Relaxed structures: Cu3BiS4

In Cu3BiS4, one Bi atom in 4 was replaced by Mo, Sn or Sb. All runs used one cell of 32 atoms, in which the atoms and the lattice relaxed.

Cu3BiS4 (Pmn21), relaxed in PBEsol:
{"group": "Pmn2_1", "cell": {"a": 7.57, "b": 6.506, "c": 6.368}, "sites": [["Bi", "2a", 0, 0.168, 0.0001], ["Cu", "2a", 0, 0.8212, 0.498], ["Cu", "4b", 0.2492, 0.3318, 0.4933], ["S", "2a", 0, 0.1562, 0.425], ["S", "2a", 0, 0.7905, 0.8481], ["S", "4b", 0.2205, 0.6449, 0.3431]]}

Mo substituting for Bi in Cu3BiS4 (Pmn21), 1 in 4, relaxed in r2SCAN:
32
Lattice="0 6.5345 6.3545 0 -6.5438 6.3641 7.5365 -0.0047 6.3593" pbc="T T T"
Cu 0 1.012 3.338
S 1.622 2.351 4.164
S 0 -1.057 4.361
Bi 0 5.418 6.162
Cu 1.804 -4.425 6.4
Cu 3.835 -1.159 6.386
Cu 1.924 2.239 6.398
Mo 0 -1.088 6.69
S 3.788 1.061 6.91
S 1.931 -2.228 7.121
S 0 1.171 7.108
S 0 -5.403 7.442
S 5.584 -2.241 7.437
S 1.953 4.298 7.432
S 0 -1.041 9.383
Cu 0 1.195 9.424
Cu 1.914 -2.232 9.492
Cu 5.622 4.308 9.487
Bi 3.752 -5.427 9.57
Bi 3.785 1.112 9.565
Cu 5.731 -2.146 9.717
Cu 1.805 4.393 9.712
S 5.916 -4.255 10.52
S 3.746 -1.349 10.485
S 1.621 2.284 10.516
S 5.915 2.347 10.523
S 3.791 5.19 10.48
Cu 3.701 -1.164 12.745
Cu 5.732 -4.43 12.759
Cu 5.613 2.235 12.758
S 3.748 1.057 13.269
S 5.606 -2.232 13.481

Mo substituting for Bi in Cu3BiS4 (Pmn21), 1 in 4, relaxed in PBEsol:
32
Lattice="0 6.4636 6.2809 0 -6.4888 6.3068 7.4577 -0.0126 6.2938" pbc="T T T"
Cu 0 0.948 3.273
S 1.541 2.341 4.134
S 0 -1.066 4.315
Bi 0 5.337 6.039
Cu 1.785 -4.388 6.343
Cu 3.795 -1.163 6.328
Cu 1.899 2.203 6.338
Mo 0 -1.089 6.635
S 3.748 1.037 6.829
S 0 1.161 7.047
S 1.928 -2.229 7.066
S 1.943 4.24 7.346
S 0 -5.364 7.354
S 5.515 -2.236 7.359
S 0 -1.04 9.267
Cu 0 1.176 9.334
Cu 1.905 -2.226 9.398
Cu 5.553 4.25 9.385
Bi 3.691 -5.364 9.49
Bi 3.766 1.112 9.477
Cu 5.676 -2.122 9.601
Cu 1.781 4.355 9.588
S 5.863 -4.201 10.423
S 3.711 -1.355 10.383
S 1.594 2.276 10.41
S 5.917 2.328 10.428
S 3.747 5.121 10.37
Cu 5.672 -4.401 12.637
Cu 3.662 -1.175 12.622
Cu 5.559 2.19 12.632
S 3.71 1.024 13.123
S 5.53 -2.241 13.36

Sn substituting for Bi in Cu3BiS4 (Pmn21), 1 in 4, relaxed in r2SCAN:
32
Lattice="0 6.546 6.3781 0 -6.5693 6.402 7.6056 -0.0116 6.3901" pbc="T T T"
Cu 0 1.145 3.286
S 0 -1.047 3.985
S 1.69 2.356 4.176
Cu 1.861 -4.399 6.44
Cu 3.835 -1.177 6.402
Cu 1.943 2.184 6.411
Bi 0 5.424 6.358
Sn 0 -1.081 6.453
S 3.833 1.031 6.888
S 1.997 -2.251 7.273
S 0 1.248 7.252
S 0 -5.288 7.43
S 5.517 -2.323 7.442
S 2.088 4.235 7.43
Cu 0 1.135 9.531
Bi 3.789 -5.479 9.589
Cu 1.88 -2.183 9.577
Bi 3.816 1.078 9.577
Cu 5.725 4.375 9.565
Cu 5.713 -2.223 9.702
Cu 1.893 4.334 9.69
S 0 -1.04 10.016
S 3.775 -1.376 10.537
S 3.831 5.181 10.526
S 5.926 -4.302 10.571
S 1.679 2.256 10.559
S 5.915 2.344 10.567
Cu 5.745 -4.411 12.83
Cu 3.771 -1.189 12.792
Cu 5.662 2.172 12.801
S 3.773 1.019 13.278
S 5.609 -2.263 13.663

Sn substituting for Bi in Cu3BiS4 (Pmn21), 1 in 4, relaxed in PBEsol:
32
Lattice="0 6.4849 6.3178 0 -6.5097 6.3432 7.5396 -0.0124 6.3305" pbc="T T T"
Cu 0 1.118 3.242
S 0 -1.039 3.921
S 1.65 2.344 4.146
Cu 3.801 -1.172 6.346
Bi 0 5.366 6.278
Cu 1.849 -4.365 6.385
Sn 0 -1.08 6.401
Cu 1.916 2.161 6.356
S 3.793 1.016 6.813
S 2.007 -2.253 7.217
S 0 1.262 7.195
S 0 -5.23 7.356
S 5.457 -2.31 7.376
S 2.082 4.187 7.363
Cu 0 1.132 9.441
Bi 3.754 -5.421 9.506
Cu 1.872 -2.164 9.483
Bi 3.786 1.076 9.493
Cu 5.667 4.334 9.47
Cu 5.668 -2.192 9.607
Cu 1.871 4.306 9.594
S 0 -1.03 9.894
S 3.745 -1.378 10.445
S 3.795 5.119 10.433
S 5.891 -4.245 10.484
S 1.648 2.253 10.471
S 5.89 2.331 10.476
Cu 5.691 -4.378 12.715
Cu 3.738 -1.185 12.677
Cu 5.623 2.149 12.687
S 3.746 1.004 13.143
S 5.532 -2.265 13.548

Sb substituting for Bi in Cu3BiS4 (Pmn21), 1 in 4, relaxed in r2SCAN:
32
Lattice="0 6.5564 6.3837 0 -6.577 6.4047 7.608 -0.0103 6.3942" pbc="T T T"
Cu 0 1.138 3.291
S 0 -1.046 3.994
S 1.692 2.355 4.173
Bi 0 5.438 6.342
Cu 1.86 -4.409 6.442
Cu 3.854 -1.174 6.407
Cu 1.944 2.192 6.415
Sb 0 -1.091 6.48
S 3.837 1.039 6.898
S 2.021 -2.26 7.273
S 0 1.259 7.25
S 0 -5.302 7.444
S 2.079 4.239 7.441
S 5.529 -2.328 7.452
Cu 0 1.134 9.537
Bi 3.798 -5.477 9.6
Cu 1.891 -2.188 9.583
Bi 3.81 1.089 9.589
Cu 5.717 4.378 9.572
Cu 5.717 -2.22 9.713
Cu 1.891 4.347 9.702
S 0 -1.049 9.985
S 3.779 -1.368 10.541
S 3.829 5.199 10.531
S 5.942 -4.301 10.579
S 1.667 2.266 10.568
S 5.916 2.345 10.568
Cu 5.748 -4.419 12.837
Cu 3.754 -1.184 12.802
Cu 5.664 2.182 12.809
S 3.771 1.029 13.292
S 5.587 -2.27 13.667

Sb substituting for Bi in Cu3BiS4 (Pmn21), 1 in 4, relaxed in PBEsol:
32
Lattice="0 6.4974 6.322 0 -6.5173 6.3422 7.5413 -0.01 6.3321" pbc="T T T"
Cu 0 1.114 3.247
S 0 -1.032 3.923
S 1.657 2.341 4.14
Cu 3.817 -1.168 6.348
Bi 0 5.381 6.258
Cu 1.848 -4.371 6.385
Sb 0 -1.091 6.435
Cu 1.915 2.169 6.36
S 3.797 1.024 6.817
S 2.044 -2.268 7.219
S 0 1.285 7.193
S 0 -5.244 7.364
S 5.47 -2.313 7.382
S 2.072 4.194 7.372
Cu 0 1.133 9.44
Bi 3.769 -5.418 9.511
Cu 1.885 -2.171 9.481
Bi 3.772 1.089 9.501
Cu 5.656 4.336 9.471
Cu 5.679 -2.182 9.615
Cu 1.862 4.325 9.605
S 0 -1.039 9.852
S 3.751 -1.369 10.445
S 3.791 5.138 10.434
S 5.91 -4.238 10.488
S 1.631 2.269 10.478
S 5.885 2.331 10.472
Cu 5.694 -4.381 12.718
Cu 3.724 -1.178 12.68
Cu 5.626 2.159 12.692
S 3.744 1.014 13.15
S 5.498 -2.278 13.551
